Crystal record: InTaOBr4 (C2)

The starting structure is a calculated one, made by putting other elements into a structure from the Materials Project or the Crystallography Open Database and relaxing it with the learned potential PET-OMat.

We optimised the atoms and lattice with plane-wave rVV10 in the DFT code, keeping the symmetry. We then ran the hybrid HSE06 on the result. For comparison we relaxed it with r2SCAN+rVV10.

Computing times, on virtual CPUs of a shared AMD EPYC server
Method | k-points | One run
rVV10 | 11×11×6 | 2.3 min on 1 CPU
r2SCAN+rVV10 | 11×11×6 | 57 s on 2 CPUs
HISS | 6×6×3 | 62 s on 2 CPUs
HSE06 | 10×10×6 | 58 s on 12 CPUs
One run is the wall time to compute the 7-atom cell from scratch, at fixed geometry with those k-points, plus any analysis of its bands, orbitals and charges, which differs between methods.

The relaxed crystal lies within 0.1 Å of the higher symmetry C2/m. In a test of crystals so near a higher symmetry, about one in twenty had stopped over 1 meV per atom short of its minimum. The formation energy's elemental references include the Br2 molecule. The geometry comes from the rVV10 functional, which tends to make lattice constants too large, by up to about 3%.

Band gap (eV): rVV10 gives 0.88, HSE06 gives 1.50, r2SCAN+rVV10 gives 0.99
Formation energy (eV/atom): rVV10 gives −1.542, r2SCAN+rVV10 gives −1.581
Volume per atom (Å³): rVV10 gives 27.16, r2SCAN+rVV10 gives 26.53
Bulk modulus (GPa): rVV10 gives 26
Harmonic-mean electron mass (m_e): rVV10 gives 0.692, HSE06 gives 0.709, r2SCAN+rVV10 gives 0.708
Harmonic-mean hole mass (m_e): rVV10 gives 0.47, HSE06 gives 0.49, r2SCAN+rVV10 gives 0.48

In rVV10 the gap is indirect; the valence edge is mainly Br p and In s; the conduction edge is mainly Ta d.

At 0 K, rVV10 finds no imaginary vibration at the zone centre.

{"space_group": "C2 (No. 5)", "abc_angstrom": [13.145, 3.899, 7.799], "angles": [90, 107.92, 90], "sites": [["O", "2b", 0, 0.9955, 0.5], ["Br", "4c", 0.143, 0.4942, 0.3356], ["Br", "4c", 0.1481, 0.4943, 0.8093], ["In", "2a", 0, 0.9959, 0], ["Ta", "2b", 0, 0.4998, 0.5]]}